Relaxed structures: CsAgTeCl6

Films of CsAgTeCl6 with (11-20) faces were cut to different thicknesses. Each has the bulk's composition, and bare surfaces. Indices refer to the conventional cell of the ordered crystal (P312). The in-plane lattice was held at the bulk's, and all atoms relaxed.

The (11-20) surface of CsAgTeCl6 (P312), 3.5 Å film, relaxed in PBEsol:
9
Lattice="7.4964 0 0 0 11.9971 0 0 0 15.7564" pbc="T T F"
Cl 2.669 11.792 6.668
Cl 2.384 8.418 6.85
Cl 2.051 3.508 7.128
Te 3.748 1.897 7.878
Cs 0 6.358 7.878
Ag 3.748 10.009 7.878
Cl 5.445 3.508 8.628
Cl 5.112 8.418 8.907
Cl 4.827 11.792 9.088

The (11-20) surface of CsAgTeCl6 (P312), 6.9 Å film, relaxed in PBEsol:
18
Lattice="7.4964 0 0 0 11.9971 0 0 0 19.2196" pbc="T T F"
Cl 0.867 0.794 6.547
Cl 2.121 4.074 6.913
Te 3.088 1.857 7.014
Cl 4.113 11.367 7.15
Cl 5.294 2.759 7.632
Ag 2.151 10.176 7.643
Cl 0.269 9.007 8.253
Cl 2.616 1.654 9.3
Cs 6.617 0.018 9.503
Cs 0.879 6.016 9.716
Cl 4.881 7.652 9.92
Cl 7.228 3.008 10.966
Ag 5.345 4.177 11.576
Cl 2.202 8.758 11.588
Cl 3.383 5.369 12.069
Te 4.408 7.855 12.206
Cl 5.375 10.072 12.306
Cl 6.629 6.792 12.672

The (11-20) surface of CsAgTeCl6 (P312), 10.4 Å film, relaxed in PBEsol:
27
Lattice="7.4964 0 0 0 11.9971 0 0 0 22.6828" pbc="T T F"
Cl 5.586 1.668 5.426
Cl 3.988 7.773 6.457
Cl 4.992 4.354 7.481
Cs 0.871 7.638 7.487
Ag 4.854 9.562 7.676
Te 5.524 2.055 7.788
Cl 3.306 1.377 7.938
Cl 6.249 11.425 8.184
Cl 2.75 9.663 9.739
Cl 2.79 6.004 9.939
Cl 5.932 8.066 10.038
Cl 5.495 2.422 10.412
Ag 3.748 3.982 11.341
Te 3.748 7.914 11.341
Cs 0 11.195 11.341
Cl 2.001 2.422 12.271
Cl 1.564 8.066 12.644
Cl 4.706 6.004 12.744
Cl 4.746 9.663 12.944
Cl 1.247 11.425 14.499
Cl 4.19 1.377 14.744
Te 1.972 2.055 14.895
Ag 2.642 9.562 15.007
Cl 2.504 4.354 15.202
Cs 6.626 7.638 15.196
Cl 3.508 7.773 16.226
Cl 1.91 1.668 17.257
